Relaxed structures: HfTiBN

The amount of Se in HfTiBN was varied, by putting it in place of one B atom in cells of 28 and 16 atoms. In each cell the atoms and the lattice relaxed.

Se substituting for B in HfTiBN (R3m), 14.3% Se, relaxed in PBE (Quantum ESPRESSO):
{"group": "R3", "cell": {"a": 8.606, "c": 15.953}, "sites": [["B", "9b", 0.0455, 0.811, 0.8421], ["B", "9b", 0.1449, 0.4283, 0.1743], ["Hf", "3a", 0, 0, 0.9367], ["Hf", "9b", 0.0452, 0.8104, 0.5978], ["Hf", "9b", 0.1303, 0.4147, 0.9351], ["N", "3a", 0, 0, 0.682], ["N", "9b", 0.0495, 0.8141, 0.3467], ["N", "9b", 0.1401, 0.4215, 0.681], ["Se", "3a", 0, 0, 0.1643], ["Ti", "3a", 0, 0, 0.427], ["Ti", "9b", 0.0511, 0.7772, 0.0921], ["Ti", "9b", 0.1395, 0.4356, 0.4275]]}

Se substituting for B in HfTiBN (R3m), 25% Se, relaxed in PBE (Quantum ESPRESSO):
{"group": "R3m", "cell": {"a": 6.579, "c": 15.982}, "sites": [["B", "9b", 0.001, 0.5005, 0.7535], ["Hf", "3a", 0, 0, 0.9939], ["Hf", "9b", 0.0122, 0.5061, 0.9928], ["N", "3a", 0, 0, 0.2476], ["N", "9b", 0.0072, 0.5036, 0.249], ["Se", "3a", 0, 0, 0.7615], ["Ti", "3a", 0, 0, 0.5019], ["Ti", "9b", 0.1843, 0.3687, 0.8364]]}
